Ti4NbC4 (I4/m)

The starting structure is a calculated one from the Alexandria database (agm006043429).

How was it computed?
We optimised the atoms and lattice with plane-wave r2SCAN in our DFT code, keeping the symmetry. For comparison we relaxed it with the hybrid HSE06 (our DFT code), PBEsol (our DFT code) and the machine-learned potential MACE-MPA-0.

Computing times, on virtual CPUs of a shared AMD EPYC server
Method | k-points | One run
r2SCAN (our DFT code) | 8×8×8 | 57 s on 1 CPU
r2SCAN (VASP) | 8×8×8 | not given
PBEsol (our DFT code) | 8×8×8 | 27 s on 1 CPU
OFR2 (VASP) | 8×8×8 | not given
r2SCAN+SOC (our DFT code) | 8×8×8 | 91 s on 1 CPU
HSE06 (our DFT code) | 8×8×8 | 57 s on 6 CPUs
MACE-MPA-0 | n/a | under 1 s on 1 CPU
One run is the wall time to compute the 9-atom cell from scratch, at fixed geometry with those k-points, plus any analysis of its bands, orbitals and charges, which differs between methods.

The formation energy's elemental references include diamond-cubic C. HSE06 tends to make a metal's bands too wide and its moments too large, so a GGA is often nearer to measurement. The density of states is a broadened average over interpolated bands, and can be 20% or more from the value at the Fermi level itself.

Where are the atoms?
The crystal is tetragonal (I4/m). Its primitive cell in fractional coordinates:
a, b, c = 5.353, 5.353, 5.353 Å; α, β, γ = 99.29°, 99.29°, 132.61°
C 0.0992 0.7004 0.7995
C 0.9008 0.2996 0.2005
C 0.2996 0.0992 0.3988
C 0.7004 0.9008 0.6012
Ti 0.1848 0.3888 0.5737
Ti 0.8152 0.6112 0.4263
Ti 0.6112 0.1848 0.796
Ti 0.3888 0.8152 0.204
Nb 0 0 0

What is known of its stability?
At 0 K, r2SCAN finds no imaginary vibration at the zone centre.

What does the calculation predict?
Property | r2SCAN | HSE06 | PBEsol | MACE-MPA-0
Formation energy (eV/atom) | −0.940 | −0.936 | −0.843 | −0.802
Volume per atom (Å³) | 11.49 | 11.29 | 11.21 | 11.45
Bulk modulus (GPa) | n/a | n/a | 228 | 239
Density of states at E_F (states/eV per atom) | 0.40 | 0.32 | 0.42 | n/a
Shear modulus (GPa) | n/a | n/a | 161 | 152
Debye temperature from elasticity (K) | n/a | n/a | 799 | 781

It has no band gap in r2SCAN, and the states at the Fermi level are mainly Ti d and Nb d. It has none in HSE06 either. The tight-binding model GFN1-xTB disagrees on the volume per atom, giving 10.28 Å³.